Relaxed structures: In3Ga5N8

In In3Ga5N8, one In atom in 6 (site 2 of 3) was replaced by Zn or Ge. All runs used one cell of 32 atoms, in which the atoms and the lattice relaxed.

In3Ga5N8 (Cm), relaxed in r2SCAN+D3(BJ):
{"group": "Cm", "cell": {"a": 10.739, "b": 6.598, "c": 5.746, "beta": 90.01}, "sites": [["Ga", "2a", 0.0001, 0.5, 0.1774], ["Ga", "4b", 0.0003, 0.2524, 0.6602], ["Ga", "4b", 0.2491, 0.2477, 0.3364], ["In", "2a", 0.2444, 0.5, 0.8314], ["In", "2a", 0.2544, 0, 0.8302], ["In", "2a", 0.4975, 0.5, 0.1703], ["N", "2a", 0.1862, 0.5, 0.1894], ["N", "2a", 0.1957, 0, 0.1828], ["N", "2a", 0.445, 0.5, 0.8088], ["N", "2a", 0.4557, 0, 0.8409], ["N", "4b", 0.1796, 0.2472, 0.6434], ["N", "4b", 0.4316, 0.2336, 0.3444]]}

In3Ga5N8 (Cm), relaxed in HSE06:
{"group": "Cm", "cell": {"a": 10.75, "b": 6.616, "c": 5.757, "beta": 90.0}, "sites": [["Ga", "2a", 0.0001, 0.5, 0.177], ["Ga", "4b", 0.251, 0.2523, 0.3366], ["Ga", "4b", 0.4998, 0.2476, 0.6604], ["In", "2a", 0.0024, 0, 0.1703], ["In", "2a", 0.2461, 0.5, 0.8303], ["In", "2a", 0.2554, 0, 0.8311], ["N", "2a", 0.0452, 0.5, 0.8404], ["N", "2a", 0.0551, 0, 0.8099], ["N", "2a", 0.3046, 0.5, 0.1823], ["N", "2a", 0.3136, 0, 0.1882], ["N", "4b", 0.068, 0.2657, 0.3438], ["N", "4b", 0.3199, 0.2526, 0.6446]]}

Zn substituting for In (site 2 of 3) in In3Ga5N8 (Cm), 1 in 6, relaxed in r2SCAN:
32
Lattice="0 -6.5597 0 -5.3708 3.2798 -5.7359 5.3673 3.2798 -5.7326" pbc="T T T"
In -0.027 0 -10.491
Ga 0.04 3.28 -10.473
N -0.736 1.755 -9.502
N -0.736 4.804 -9.502
N 1.91 -1.624 -7.791
N 1.91 1.624 -7.791
N -3.409 -1.583 -7.73
Ga -0.028 -1.641 -7.678
N -3.409 1.583 -7.73
Ga -0.028 1.641 -7.678
N -0.666 0 -6.837
Zn -2.709 0 -6.701
In 2.713 0 -6.698
In -2.644 3.28 -6.706
In 2.635 3.28 -6.71
N -0.488 3.28 -6.643
In -0.067 0 -4.787
N -3.269 -3.28 -4.686
Ga -0.003 -3.28 -4.719
N 1.998 -3.28 -4.654
N -3.339 0 -4.732
N 2.075 0 -4.658
Ga -2.694 -1.635 -3.832
Ga 2.674 -1.637 -3.775
Ga -2.694 1.635 -3.832
Ga 2.674 1.637 -3.775
N -0.732 -1.749 -3.748
N -0.732 1.749 -3.748
Ga 0.034 -4.882 -1.94
Ga 0.034 -1.678 -1.94
N -0.571 0 -1.103
N -0.509 -3.28 -0.91

Zn substituting for In (site 2 of 3) in In3Ga5N8 (Cm), 1 in 6, relaxed in PBEsol:
32
Lattice="0 -6.5498 0 -5.3684 3.2749 -5.7271 5.3655 3.2749 -5.7244" pbc="T T T"
In -0.024 0 -10.476
Ga 0.042 3.275 -10.46
N -0.735 1.752 -9.489
N -0.735 4.798 -9.489
N 1.909 -1.622 -7.778
N 1.909 1.622 -7.778
N -3.405 -1.576 -7.714
Ga -0.029 -1.638 -7.664
N -3.405 1.576 -7.714
Ga -0.029 1.638 -7.664
N -0.673 0 -6.823
Zn -2.705 0 -6.687
In 2.714 0 -6.687
In -2.644 3.275 -6.696
In 2.638 3.275 -6.698
N -0.492 3.275 -6.635
In -0.063 0 -4.781
N -3.269 -3.275 -4.68
Ga -0.003 -3.275 -4.715
N -3.338 0 -4.732
N 2.074 0 -4.653
N 1.995 -3.275 -4.649
Ga -2.692 -1.63 -3.828
Ga 2.674 -1.636 -3.77
Ga -2.692 1.63 -3.828
Ga 2.674 1.636 -3.77
N -0.731 -1.745 -3.743
N -0.731 1.745 -3.743
Ga 0.035 -4.875 -1.937
Ga 0.035 -1.675 -1.937
N -0.572 0 -1.099
N -0.511 -3.275 -0.91

Zn substituting for In (site 2 of 3) in In3Ga5N8 (Cm), 1 in 6, relaxed in r2SCAN+D3(BJ):
32
Lattice="0 -6.5391 0 -5.3545 3.2696 -5.7185 5.3514 3.2696 -5.7155" pbc="T T T"
In -0.026 0 -10.459
Ga 0.041 3.27 -10.442
N -0.734 1.751 -9.473
N -0.734 4.788 -9.473
N 1.903 -1.619 -7.769
N 1.903 1.619 -7.769
N -3.399 -1.577 -7.706
Ga -0.028 -1.636 -7.654
N -3.399 1.577 -7.706
Ga -0.028 1.636 -7.654
N -0.666 0 -6.817
Zn -2.701 0 -6.679
In 2.705 0 -6.677
In -2.635 3.27 -6.686
In 2.627 3.27 -6.689
N -0.484 3.27 -6.623
In -0.068 0 -4.773
N -3.259 -3.27 -4.672
Ga -0.002 -3.27 -4.705
N -3.328 0 -4.719
N 1.992 -3.27 -4.64
N 2.068 0 -4.644
Ga -2.686 -1.63 -3.821
Ga 2.666 -1.633 -3.764
Ga -2.686 1.63 -3.821
Ga 2.666 1.633 -3.764
N -0.73 -1.744 -3.736
N -0.73 1.744 -3.736
Ga 0.034 -4.866 -1.934
Ga 0.034 -1.673 -1.934
N -0.57 0 -1.1
N -0.506 -3.27 -0.906

Zn substituting for In (site 2 of 3) in In3Ga5N8 (Cm), 1 in 6, relaxed in HSE06:
32
Lattice="0 -6.5345 0 -5.3655 3.2672 -5.7515 5.3641 3.2672 -5.7503" pbc="T T T"
In -0.022 0 -10.524
Ga 0.042 3.267 -10.504
N -0.73 1.743 -9.529
N -0.73 4.791 -9.529
N -3.41 -1.586 -7.764
N 1.917 -1.617 -7.809
N -3.41 1.586 -7.764
N 1.917 1.617 -7.809
Ga -0.021 -1.632 -7.703
Ga -0.021 1.632 -7.703
N -0.658 0 -6.846
Zn -2.699 0 -6.692
In 2.707 0 -6.715
In -2.634 3.267 -6.708
N -0.494 3.267 -6.661
In 2.631 3.267 -6.729
In -0.064 0 -4.804
N -3.268 -3.267 -4.707
Ga -0.005 -3.267 -4.735
N 1.999 -3.267 -4.676
N -3.339 0 -4.743
N 2.074 0 -4.682
N -0.729 -1.737 -3.76
Ga -2.694 -1.627 -3.834
Ga 2.679 -1.63 -3.796
Ga -2.694 1.627 -3.834
Ga 2.679 1.63 -3.796
N -0.729 1.737 -3.76
Ga 0.019 -4.863 -1.951
Ga 0.019 -1.671 -1.951
N -0.573 0 -1.095
N -0.512 -3.267 -0.913

Ge substituting for In (site 2 of 3) in In3Ga5N8 (Cm), 1 in 6, relaxed in r2SCAN:
32
Lattice="0 -6.606 0 -5.391 3.303 -5.7265 5.3612 3.303 -5.6987" pbc="T T T"
In -0.046 0 -10.456
Ga -0.024 3.303 -10.455
N -0.751 1.772 -9.474
N -0.751 4.834 -9.474
N 1.876 -1.639 -7.765
N 1.876 1.639 -7.765
Ga -0.054 -1.683 -7.657
Ga -0.054 1.683 -7.657
N -3.386 -1.506 -7.636
N -3.386 1.506 -7.636
N -0.826 0 -6.813
Ge -2.741 0 -6.704
In 2.678 0 -6.652
In -2.662 3.303 -6.686
In 2.643 3.303 -6.686
N -0.509 3.303 -6.619
N -3.309 0 -4.856
N -3.281 -3.303 -4.677
Ga 0.001 -3.303 -4.703
In -0.075 0 -4.739
N 1.998 -3.303 -4.621
N 2.056 0 -4.572
Ga -2.69 -1.68 -3.822
Ga 2.683 -1.664 -3.769
Ga -2.69 1.68 -3.822
Ga 2.683 1.664 -3.769
N -0.73 -1.769 -3.732
N -0.73 1.769 -3.732
Ga 0.013 -4.904 -1.923
Ga 0.013 -1.702 -1.923
N -0.529 0 -1.124
N -0.523 -3.303 -0.913

Ge substituting for In (site 2 of 3) in In3Ga5N8 (Cm), 1 in 6, relaxed in PBEsol:
32
Lattice="0 -6.5976 0 -5.3884 3.2988 -5.7194 5.3609 3.2988 -5.6937" pbc="T T T"
In -0.043 0 -10.445
Ga -0.02 3.299 -10.444
N -0.748 1.768 -9.464
N -0.748 4.83 -9.464
N 1.878 -1.638 -7.753
N 1.878 1.638 -7.753
Ga -0.052 -1.679 -7.647
N -3.385 -1.51 -7.63
N -3.385 1.51 -7.63
Ga -0.052 1.679 -7.647
N -0.821 0 -6.802
Ge -2.74 0 -6.694
In -2.657 3.299 -6.677
In 2.645 3.299 -6.677
In 2.682 0 -6.647
N -0.51 3.299 -6.612
N -3.313 0 -4.844
N -3.281 -3.299 -4.672
Ga 0.002 -3.299 -4.7
In -0.07 0 -4.735
N 1.996 -3.299 -4.619
N 2.058 0 -4.575
Ga -2.689 -1.674 -3.817
Ga 2.684 -1.662 -3.768
Ga -2.689 1.674 -3.817
Ga 2.684 1.662 -3.768
N -0.729 -1.764 -3.73
N -0.729 1.764 -3.73
Ga 0.012 -4.9 -1.921
Ga 0.012 -1.697 -1.921
N -0.536 0 -1.118
N -0.523 -3.299 -0.914

Ge substituting for In (site 2 of 3) in In3Ga5N8 (Cm), 1 in 6, relaxed in r2SCAN+D3(BJ):
32
Lattice="0 -6.5858 0 -5.375 3.2929 -5.7094 5.3447 3.2929 -5.6811" pbc="T T T"
In -0.047 0 -10.424
Ga -0.022 3.293 -10.422
N -0.749 1.767 -9.444
N -0.749 4.819 -9.444
N 1.869 -1.634 -7.741
N 1.869 1.634 -7.741
Ga -0.054 -1.677 -7.633
N -3.376 -1.501 -7.614
N -3.376 1.501 -7.614
Ga -0.054 1.677 -7.633
N -0.824 0 -6.793
Ge -2.734 0 -6.684
In -2.654 3.293 -6.668
In 2.636 3.293 -6.665
In 2.671 0 -6.631
N -0.508 3.293 -6.598
N -3.3 0 -4.84
N -3.272 -3.293 -4.664
Ga 0 -3.293 -4.689
In -0.075 0 -4.726
N 1.991 -3.293 -4.606
N 2.05 0 -4.557
Ga -2.683 -1.673 -3.811
Ga 2.674 -1.659 -3.758
Ga -2.683 1.673 -3.811
Ga 2.674 1.659 -3.758
N -0.728 -1.763 -3.721
N -0.728 1.763 -3.721
Ga 0.012 -4.889 -1.918
Ga 0.012 -1.697 -1.918
N -0.527 0 -1.121
N -0.52 -3.293 -0.91

Ge substituting for In (site 2 of 3) in In3Ga5N8 (Cm), 1 in 6, relaxed in HSE06:
32
Lattice="0 -6.6035 0 -5.38 3.3017 -5.7217 5.3529 3.3017 -5.6963" pbc="T T T"
Ga -0.023 3.302 -10.45
In -0.044 0 -10.449
N -0.743 1.766 -9.47
N -0.743 4.837 -9.47
N 1.881 -1.639 -7.754
N 1.881 1.639 -7.754
Ga -0.051 -1.682 -7.651
Ga -0.051 1.682 -7.651
N -3.375 -1.507 -7.626
N -3.375 1.507 -7.626
N -0.824 0 -6.801
Ge -2.735 0 -6.699
In -2.656 3.302 -6.68
In 2.638 3.302 -6.682
In 2.672 0 -6.649
N -0.512 3.302 -6.616
N -3.302 0 -4.856
N -3.277 -3.302 -4.678
Ga 0.002 -3.302 -4.701
In -0.073 0 -4.736
N 1.999 -3.302 -4.623
N 2.053 0 -4.576
Ga -2.686 -1.679 -3.82
Ga 2.679 -1.663 -3.767
Ga -2.686 1.679 -3.82
Ga 2.679 1.663 -3.767
N -0.725 -1.763 -3.733
N -0.725 1.763 -3.733
Ga 0.011 -4.904 -1.922
Ga 0.011 -1.7 -1.922
N -0.533 0 -1.116
N -0.528 -3.302 -0.915
